Hexagonal ErNdFe12P7 from first principles

The starting structure is that of Er2Mn12P7 (P-6), with the Er on one of its sites replaced by Nd, and Mn replaced by Fe.

VASP relaxed the atoms and the lattice in PBE, with PBE PAW potentials (P, Fe_pv, Nd_3, Er_3), a 520 eV cutoff, Gaussian smearing of 0.1 eV and 4×4×7 k-points along the computed cell's own vectors. The spins are collinear and spin–orbit coupling is left out, so no moment has an orbital part. An atom's moment is the part within a sphere round it, so the atoms' moments needn't add up to the cell's. In a test, such moments on V to Ni lay typically 0.2 to 0.4 μB from measured ordered moments. In a test, a search of spin orders like the one below ended with antiparallel spins for three in four known antiferromagnets, and with parallel ones for seven in eight ferromagnets.

Computing times, on virtual CPUs of a shared Intel Xeon server
Method | k-points | Work | Runs | Total CPU time
PBE (VASP) | 4×4×7 | 1 cell of 21 atoms, relaxed | 4 | 12 h
A total includes any relaxation, mostly from another method's geometry, and further runs for band edges, spin states, other properties or references, whose cells and meshes can differ.

The 4f electrons of Nd are frozen in the core, as in Nd³⁺, so no computed moment includes theirs. By Hund's rules the free ion has 3.27 μB, from spin and orbit together, and a crystal's field can lower that. The 4f electrons of Er are frozen in the core, as in Er³⁺, so no computed moment includes theirs. By Hund's rules the free ion has 9 μB, from spin and orbit together, and a crystal's field can lower that. The PBE formation energy is against the pure elements, each relaxed by the same method, and has no fitted corrections. In a test on known compounds, such values lay typically 0.05 eV per atom from measured enthalpies, and over 0.18 in one case of ten. It doesn't show whether the crystal is stable against other compounds.

The crystal is hexagonal, P-6 (No. 174), with a = 8.979 Å, c = 3.659 Å. These and the sites are of the conventional cell, and the computed one has 21 atoms.

Element | Site | Position | Spin moment in PBE, without the 4f electrons of Nd and Er (μB)
P | 3j | 0.6297, 0.0720, 0 | −0.01
P | 3k | 0.0429, 0.2640, 1/2 | −0.01
P | 1c | 1/3, 2/3, 0 | 0.00
Fe | 3j | 0.3855, 0.0921, 0 | 0.60
Fe | 3j | 0.2121, 0.3927, 0 | 0.51
Fe | 3k | 0.2816, 0.2337, 1/2 | 0.58
Fe | 3k | 0.1184, 0.5478, 1/2 | −1.44
Nd | 1f | 2/3, 1/3, 1/2 | −0.01
Er | 1a | 0, 0, 0 | −0.01

Net spin moment of the 21-atom cell, without the 4f electrons of Nd and Er: PBE gives 0.82 μB
Formation energy: PBE gives −0.704 eV/atom
Volume: PBE gives 12.16 Å³ per atom

In PBE the state given has antiparallel spins that don't cancel, and no gap or one of under 0.1 eV. Its spins started with sizes of 3 μB on Fe. The crystal was first relaxed from a start with parallel spins, and two other patterns of signs were then tried at that geometry. The first state is the one given. The nearest other had antiparallel spins that don't cancel, with a net moment of 0.39 μB for this cell, and lay 7 meV per atom of Fe above it. So small a difference leaves the true order open. The relaxation kept the symmetry of the atoms and their starting spins. Any distortions of under 0.02 Å were then averaged out.